Relaxed structures: Sc2TeSe

A uniaxial stress strained Sc2TeSe along [0001]. Positive strain is tensile. Indices refer to the conventional cell of the ordered crystal (P-6m2). The atoms and the rest of the lattice relaxed, so that the only stress is the imposed one.

Sc2TeSe (P-6m2), relaxed in SG4 (VASP):
{"group": "P-6m2", "cell": {"a": 3.84, "c": 6.905}, "sites": [["Sc", "2g", 0, 0, 0.2667], ["Se", "1f", "2/3", "1/3", 0.5], ["Te", "1c", "1/3", "2/3", 0]]}

Sc2TeSe (P-6m2), relaxed in LDA (GPAW):
{"group": "P-6m2", "cell": {"a": 3.819, "c": 6.781}, "sites": [["Sc", "2g", 0, 0, 0.267], ["Se", "1f", "2/3", "1/3", 0.5], ["Te", "1c", "1/3", "2/3", 0]]}

Sc2TeSe (P-6m2), relaxed in rSCAN (GPAW):
{"group": "P-6m2", "cell": {"a": 3.946, "c": 6.82}, "sites": [["Sc", "2g", 0, 0, 0.2671], ["Se", "1f", "2/3", "1/3", 0.5], ["Te", "1c", "1/3", "2/3", 0]]}

Sc2TeSe (P-6m2), +1.5% uniaxial strain along [0001], relaxed in r2SCAN (our DFT code):
{"group": "P-6m2", "cell": {"a": 3.931, "c": 6.919}, "sites": [["Sc", "2g", 0, 0, 0.2674], ["Se", "1f", "2/3", "1/3", 0.5], ["Te", "1c", "1/3", "2/3", 0]]}

Sc2TeSe (P-6m2), +1.5% uniaxial strain along [0001], relaxed in PBEsol (our DFT code):
{"group": "P-6m2", "cell": {"a": 3.839, "c": 6.952}, "sites": [["Sc", "2g", 0, 0, 0.267], ["Se", "1f", "2/3", "1/3", 0.5], ["Te", "1c", "1/3", "2/3", 0]]}

Sc2TeSe (P-6m2), +1.5% uniaxial strain along [0001], relaxed in SG4 (VASP):
{"group": "P-6m2", "cell": {"a": 3.815, "c": 7.008}, "sites": [["Sc", "2g", 0, 0, 0.2667], ["Se", "1f", "2/3", "1/3", 0.5], ["Te", "1c", "1/3", "2/3", 0]]}

Sc2TeSe (P-6m2), +1.5% uniaxial strain along [0001], relaxed in LDA (GPAW):
{"group": "P-6m2", "cell": {"a": 3.795, "c": 6.883}, "sites": [["Sc", "2g", 0, 0, 0.267], ["Se", "1f", "2/3", "1/3", 0.5], ["Te", "1c", "1/3", "2/3", 0]]}

Sc2TeSe (P-6m2), +1.5% uniaxial strain along [0001], relaxed in rSCAN (GPAW):
{"group": "P-6m2", "cell": {"a": 3.921, "c": 6.922}, "sites": [["Sc", "2g", 0, 0, 0.2672], ["Se", "1f", "2/3", "1/3", 0.5], ["Te", "1c", "1/3", "2/3", 0]]}

Sc2TeSe (P-6m2), +3% uniaxial strain along [0001], relaxed in r2SCAN (our DFT code):
{"group": "P-6m2", "cell": {"a": 3.908, "c": 7.021}, "sites": [["Sc", "2g", 0, 0, 0.2674], ["Se", "1f", "2/3", "1/3", 0.5], ["Te", "1c", "1/3", "2/3", 0]]}

Sc2TeSe (P-6m2), +3% uniaxial strain along [0001], relaxed in PBEsol (our DFT code):
{"group": "P-6m2", "cell": {"a": 3.813, "c": 7.055}, "sites": [["Sc", "2g", 0, 0, 0.2669], ["Se", "1f", "2/3", "1/3", 0.5], ["Te", "1c", "1/3", "2/3", 0]]}

Sc2TeSe (P-6m2), +3% uniaxial strain along [0001], relaxed in SG4 (VASP):
{"group": "P-6m2", "cell": {"a": 3.789, "c": 7.111}, "sites": [["Sc", "2g", 0, 0, 0.2665], ["Se", "1f", "2/3", "1/3", 0.5], ["Te", "1c", "1/3", "2/3", 0]]}

Sc2TeSe (P-6m2), +3% uniaxial strain along [0001], relaxed in LDA (GPAW):
{"group": "P-6m2", "cell": {"a": 3.77, "c": 6.985}, "sites": [["Sc", "2g", 0, 0, 0.2668], ["Se", "1f", "2/3", "1/3", 0.5], ["Te", "1c", "1/3", "2/3", 0]]}

Sc2TeSe (P-6m2), +3% uniaxial strain along [0001], relaxed in rSCAN (GPAW):
{"group": "P-6m2", "cell": {"a": 3.898, "c": 7.024}, "sites": [["Sc", "2g", 0, 0, 0.2672], ["Se", "1f", "2/3", "1/3", 0.5], ["Te", "1c", "1/3", "2/3", 0]]}

Sc2TeSe (P-6m2), +4.5% uniaxial strain along [0001], relaxed in r2SCAN (our DFT code):
{"group": "P-6m2", "cell": {"a": 3.886, "c": 7.124}, "sites": [["Sc", "2g", 0, 0, 0.2673], ["Se", "1f", "2/3", "1/3", 0.5], ["Te", "1c", "1/3", "2/3", 0]]}

Sc2TeSe (P-6m2), +4.5% uniaxial strain along [0001], relaxed in PBEsol (our DFT code):
{"group": "P-6m2", "cell": {"a": 3.788, "c": 7.158}, "sites": [["Sc", "2g", 0, 0, 0.2666], ["Se", "1f", "2/3", "1/3", 0.5], ["Te", "1c", "1/3", "2/3", 0]]}

Sc2TeSe (P-6m2), +4.5% uniaxial strain along [0001], relaxed in SG4 (VASP):
{"group": "P-6m2", "cell": {"a": 3.764, "c": 7.215}, "sites": [["Sc", "2g", 0, 0, 0.2662], ["Se", "1f", "2/3", "1/3", 0.5], ["Te", "1c", "1/3", "2/3", 0]]}

Sc2TeSe (P-6m2), +4.5% uniaxial strain along [0001], relaxed in LDA (GPAW):
{"group": "P-6m2", "cell": {"a": 3.745, "c": 7.087}, "sites": [["Sc", "2g", 0, 0, 0.2666], ["Se", "1f", "2/3", "1/3", 0.5], ["Te", "1c", "1/3", "2/3", 0]]}

Sc2TeSe (P-6m2), +4.5% uniaxial strain along [0001], relaxed in rSCAN (GPAW):
{"group": "P-6m2", "cell": {"a": 3.875, "c": 7.126}, "sites": [["Sc", "2g", 0, 0, 0.267], ["Se", "1f", "2/3", "1/3", 0.5], ["Te", "1c", "1/3", "2/3", 0]]}

Sc2TeSe (P-6m2), +4.5% uniaxial strain along [0001], other dimensions held, relaxed in r2SCAN (our DFT code):
{"group": "P-6m2", "cell": {"a": 3.956, "c": 7.124}, "sites": [["Sc", "2g", 0, 0, 0.2676], ["Se", "1f", "2/3", "1/3", 0.5], ["Te", "1c", "1/3", "2/3", 0]]}

Sc2TeSe (P-6m2), +4.5% uniaxial strain along [0001], other dimensions held, relaxed in PBEsol (our DFT code):
{"group": "P-6m2", "cell": {"a": 3.863, "c": 7.158}, "sites": [["Sc", "2g", 0, 0, 0.2669], ["Se", "1f", "2/3", "1/3", 0.5], ["Te", "1c", "1/3", "2/3", 0]]}

Sc2TeSe (P-6m2), +4.5% uniaxial strain along [0001], other dimensions held, relaxed in SG4 (VASP):
{"group": "P-6m2", "cell": {"a": 3.841, "c": 7.215}, "sites": [["Sc", "2g", 0, 0, 0.2664], ["Se", "1f", "2/3", "1/3", 0.5], ["Te", "1c", "1/3", "2/3", 0]]}

Sc2TeSe (P-6m2), +4.5% uniaxial strain along [0001], other dimensions held, relaxed in LDA (GPAW):
{"group": "P-6m2", "cell": {"a": 3.819, "c": 7.087}, "sites": [["Sc", "2g", 0, 0, 0.2668], ["Se", "1f", "2/3", "1/3", 0.5], ["Te", "1c", "1/3", "2/3", 0]]}

Sc2TeSe (P-6m2), +4.5% uniaxial strain along [0001], other dimensions held, relaxed in rSCAN (GPAW):
{"group": "P-6m2", "cell": {"a": 3.946, "c": 7.126}, "sites": [["Sc", "2g", 0, 0, 0.2674], ["Se", "1f", "2/3", "1/3", 0.5], ["Te", "1c", "1/3", "2/3", 0]]}
